Computed properties of La3B2C2As2 (C2/m)

This crystal was derived from La3B2N4 (Immm) by replacing 50% of the N by C in an ordered pattern, then replacing N by As.

Method
r2SCAN: meta-GGA DFT (VASP), gave the structure
PBEsol: plane-wave DFT (VASP), relaxed for itself
MACE-MPA-0: machine-learned potential, relaxed for itself
HSE12: hybrid DFT (VASP), at the r2SCAN geometry

Computing times, on virtual CPUs of a shared Intel Xeon server
Method | k-points | One run
r2SCAN (VASP) | 9×6×9 | 3.4 min on 12 CPUs
PBEsol (VASP) | 9×6×9 | 2.6 min on 6 CPUs
SCAN (VASP) | 9×6×9 | 8.9 min on 4 CPUs
HSE06 (VASP) | 8×6×8 | 96 min on 16 CPUs
HSE12 (VASP) | 8×6×8 | 2 h on 16 CPUs
MACE-MPA-0 | n/a | under 1 s on 1 CPU
One run is the wall time to compute the 9-atom cell from scratch, at fixed geometry with those k-points, plus any analysis of its bands, orbitals and charges, which differs between methods. HSE06 (VASP) takes its exact exchange from every second k-point along each axis. HSE12 (VASP) takes its exact exchange from every second k-point along each axis.

The formation energy's elemental references include diamond-cubic C. HSE12 tends to make a metal's bands too wide and its moments too large, so a GGA is often nearer to measurement. HSE12 is a refit of the screened hybrid HSE06, with more exact exchange. The density of states is a broadened average over interpolated bands, and can be 20% or more from the value at the Fermi level itself.

Properties
Method | Formation energy (eV/atom) | Volume per atom (Å³) | Density of states at E_F (states/eV per atom)
r2SCAN | −0.705 | 20.95 | 0.25
PBEsol | −0.473 | 20.09 | 0.29
MACE-MPA-0 | −0.528 | 20.34 | n/a
HSE12 | n/a | n/a | 0.17

It has no band gap in r2SCAN. It has none in HSE06 or HSE12 either.

Stability
At 0 K, MACE-MPA-0 finds almost no stiffness against one strain.

Structure
The crystal is monoclinic, C2/m (No. 12), with a = 13.928 Å, b = 4.037 Å, c = 7.498 Å, β = 116.6°. Its sites are B 4i (0.4680, 0, 0.238); C 4i (0.3626, 0, 0.083); As 4i (0.3793, 0, 0.618); La 2a (0, 0, 0), 4i (0.1954, 0, 0.747).